Relaxed structures: Ca4SeTe3

A uniaxial stress strained Ca4SeTe3 along [010]. Positive strain is tensile. The atoms and the rest of the lattice relaxed, so that the only stress is the imposed one.

Ca4SeTe3 (Cmmm), -3% uniaxial strain along [010], relaxed in r2SCAN:
{"group": "Cmmm", "cell": {"a": 8.917, "b": 12.168, "c": 4.454}, "sites": [["Ca", "4g", 0.2398, 0, 0], ["Ca", "4j", 0, 0.2436, 0.5], ["Se", "2d", 0, 0, 0.5], ["Te", "2c", 0, 0.5, 0.5], ["Te", "4e", 0.25, 0.25, 0]]}

Ca4SeTe3 (Cmmm), -3% uniaxial strain along [010], relaxed in PBEsol:
{"group": "Cmmm", "cell": {"a": 8.796, "b": 12.008, "c": 4.393}, "sites": [["Ca", "4g", 0.2394, 0, 0], ["Ca", "4j", 0, 0.2435, 0.5], ["Se", "2d", 0, 0, 0.5], ["Te", "2c", 0, 0.5, 0.5], ["Te", "4e", 0.25, 0.25, 0]]}

Ca4SeTe3 (Cmmm), -1.5% uniaxial strain along [010], relaxed in r2SCAN:
{"group": "Cmmm", "cell": {"a": 8.897, "b": 12.356, "c": 4.444}, "sites": [["Ca", "4g", 0.2396, 0, 0], ["Ca", "4j", 0, 0.2438, 0.5], ["Se", "2d", 0, 0, 0.5], ["Te", "2c", 0, 0.5, 0.5], ["Te", "4e", 0.25, 0.25, 0]]}

Ca4SeTe3 (Cmmm), -1.5% uniaxial strain along [010], relaxed in PBEsol:
{"group": "Cmmm", "cell": {"a": 8.778, "b": 12.194, "c": 4.384}, "sites": [["Ca", "4g", 0.2392, 0, 0], ["Ca", "4j", 0, 0.2437, 0.5], ["Se", "2d", 0, 0, 0.5], ["Te", "2c", 0, 0.5, 0.5], ["Te", "4e", 0.25, 0.25, 0]]}

Ca4SeTe3 (Cmmm), +1.5% uniaxial strain along [010], relaxed in r2SCAN:
{"group": "Cmmm", "cell": {"a": 8.859, "b": 12.733, "c": 4.424}, "sites": [["Ca", "4g", 0.2391, 0, 0], ["Ca", "4j", 0, 0.2446, 0.5], ["Se", "2d", 0, 0, 0.5], ["Te", "2c", 0, 0.5, 0.5], ["Te", "4e", 0.25, 0.25, 0]]}

Ca4SeTe3 (Cmmm), +1.5% uniaxial strain along [010], relaxed in PBEsol:
{"group": "Cmmm", "cell": {"a": 8.744, "b": 12.565, "c": 4.366}, "sites": [["Ca", "4g", 0.2388, 0, 0], ["Ca", "4j", 0, 0.2444, 0.5], ["Se", "2d", 0, 0, 0.5], ["Te", "2c", 0, 0.5, 0.5], ["Te", "4e", 0.25, 0.25, 0]]}

Ca4SeTe3 (Cmmm), +3% uniaxial strain along [010], relaxed in r2SCAN:
{"group": "Cmmm", "cell": {"a": 8.842, "b": 12.921, "c": 4.414}, "sites": [["Ca", "4g", 0.2387, 0, 0], ["Ca", "4j", 0, 0.2452, 0.5], ["Se", "2d", 0, 0, 0.5], ["Te", "2c", 0, 0.5, 0.5], ["Te", "4e", 0.25, 0.25, 0]]}

Ca4SeTe3 (Cmmm), +3% uniaxial strain along [010], relaxed in PBEsol:
{"group": "Cmmm", "cell": {"a": 8.728, "b": 12.751, "c": 4.358}, "sites": [["Ca", "4g", 0.2385, 0, 0], ["Ca", "4j", 0, 0.2448, 0.5], ["Se", "2d", 0, 0, 0.5], ["Te", "2c", 0, 0.5, 0.5], ["Te", "4e", 0.25, 0.25, 0]]}

Ca4SeTe3 (Cmmm), +3% uniaxial strain along [010], other dimensions held, relaxed in r2SCAN:
{"group": "Cmmm", "cell": {"a": 8.878, "b": 12.921, "c": 4.434}, "sites": [["Ca", "4g", 0.2388, 0, 0], ["Ca", "4j", 0, 0.2451, 0.5], ["Se", "2d", 0, 0, 0.5], ["Te", "2c", 0, 0.5, 0.5], ["Te", "4e", 0.25, 0.25, 0]]}

Ca4SeTe3 (Cmmm), +3% uniaxial strain along [010], other dimensions held, relaxed in PBEsol:
{"group": "Cmmm", "cell": {"a": 8.761, "b": 12.751, "c": 4.375}, "sites": [["Ca", "4g", 0.2387, 0, 0], ["Ca", "4j", 0, 0.2448, 0.5], ["Se", "2d", 0, 0, 0.5], ["Te", "2c", 0, 0.5, 0.5], ["Te", "4e", 0.25, 0.25, 0]]}
